Relaxed structures: InGaAs2

One point defect at a time was put into InGaAs2: In vacancy; As-on-In antisite. The perfect cell has 28 atoms. Its lattice was held, and the atoms relaxed.

InGaAs2 (R3m), relaxed in r2SCAN+D3(BJ)-ATM:
{"group": "R3m", "cell": {"a": 4.147, "c": 20.402}, "sites": [["As", "3a", 0, 0, 0.0054], ["As", "3a", 0, 0, 0.4953], ["Ga", "3a", 0, 0, 0.1249], ["In", "3a", 0, 0, 0.6244]]}

A neutral In vacancy in InGaAs2 (R3m), 28-atom cell, spin-polarized, relaxed in r2SCAN:
{"group": "R3", "cell": {"a": 11.016, "c": 20.475}, "sites": [["As", "3a", 0, 0, 0.2068], ["As", "3a", 0, 0, 0.72], ["As", "9b", 0.037, 0.1954, 0.3835], ["As", "9b", 0.0457, 0.2387, 0.8762], ["As", "9b", 0.1427, 0.7138, 0.2117], ["As", "9b", 0.1454, 0.7194, 0.7191], ["Ga", "3a", 0, 0, 0.8403], ["Ga", "9b", 0.0459, 0.2344, 0.5028], ["Ga", "9b", 0.141, 0.7142, 0.8397], ["In", "9b", 0.0554, 0.2517, 0.0067], ["In", "9b", 0.1458, 0.7297, 0.3418]]}

A neutral In vacancy in InGaAs2 (R3m), 28-atom cell, spin-polarized, relaxed in r2SCAN+D3(BJ)-ATM:
{"group": "R3", "cell": {"a": 10.971, "c": 20.402}, "sites": [["As", "3a", 0, 0, 0.0773], ["As", "3a", 0, 0, 0.5658], ["As", "9b", 0.0471, 0.8092, 0.7407], ["As", "9b", 0.0528, 0.8123, 0.2332], ["As", "9b", 0.14, 0.4279, 0.0764], ["As", "9b", 0.1766, 0.4736, 0.5692], ["Ga", "3a", 0, 0, 0.4454], ["Ga", "9b", 0.0474, 0.8083, 0.1124], ["Ga", "9b", 0.1451, 0.4327, 0.4498], ["In", "9b", 0.0636, 0.8124, 0.6106], ["In", "9b", 0.1367, 0.4145, 0.9459]]}

A neutral As-on-In antisite in InGaAs2 (R3m), 28-atom cell, relaxed in r2SCAN:
{"group": "R3", "cell": {"a": 11.016, "c": 20.475}, "sites": [["As", "3a", 0, 0, 0.2037], ["As", "3a", 0, 0, 0.3426], ["As", "3a", 0, 0, 0.7192], ["As", "9b", 0.0441, 0.229, 0.3897], ["As", "9b", 0.0496, 0.2395, 0.8759], ["As", "9b", 0.142, 0.7168, 0.2095], ["As", "9b", 0.1451, 0.7218, 0.7176], ["Ga", "3a", 0, 0, 0.8395], ["Ga", "9b", 0.0485, 0.2375, 0.5092], ["Ga", "9b", 0.1463, 0.7146, 0.8365], ["In", "9b", 0.0557, 0.2421, 0.005], ["In", "9b", 0.1445, 0.7199, 0.3382]]}

A neutral As-on-In antisite in InGaAs2 (R3m), 28-atom cell, relaxed in PBEsol:
{"group": "R3", "cell": {"a": 10.987, "c": 20.419}, "sites": [["As", "3a", 0, 0, 0.2809], ["As", "3a", 0, 0, 0.6592], ["As", "3a", 0, 0, 0.795], ["As", "9b", 0.0497, 0.8087, 0.4571], ["As", "9b", 0.0547, 0.8122, 0.9485], ["As", "9b", 0.1432, 0.4276, 0.7908], ["As", "9b", 0.1483, 0.4374, 0.2778], ["Ga", "3a", 0, 0, 0.1604], ["Ga", "9b", 0.0482, 0.812, 0.8292], ["Ga", "9b", 0.1445, 0.4296, 0.1577], ["In", "9b", 0.0525, 0.8107, 0.3284], ["In", "9b", 0.1469, 0.425, 0.6619]]}

A neutral As-on-In antisite in InGaAs2 (R3m), 28-atom cell, relaxed in r2SCAN+D3(BJ)-ATM:
{"group": "R3", "cell": {"a": 10.971, "c": 20.402}, "sites": [["As", "3a", 0, 0, 0.0823], ["As", "3a", 0, 0, 0.5665], ["As", "3a", 0, 0, 0.9433], ["As", "9b", 0.0501, 0.8087, 0.7428], ["As", "9b", 0.0554, 0.8118, 0.2348], ["As", "9b", 0.1435, 0.4272, 0.0765], ["As", "9b", 0.1486, 0.438, 0.5626], ["Ga", "3a", 0, 0, 0.4461], ["Ga", "9b", 0.0479, 0.8128, 0.1158], ["Ga", "9b", 0.1444, 0.4291, 0.443], ["In", "9b", 0.0537, 0.8114, 0.6142], ["In", "9b", 0.147, 0.4245, 0.9475]]}
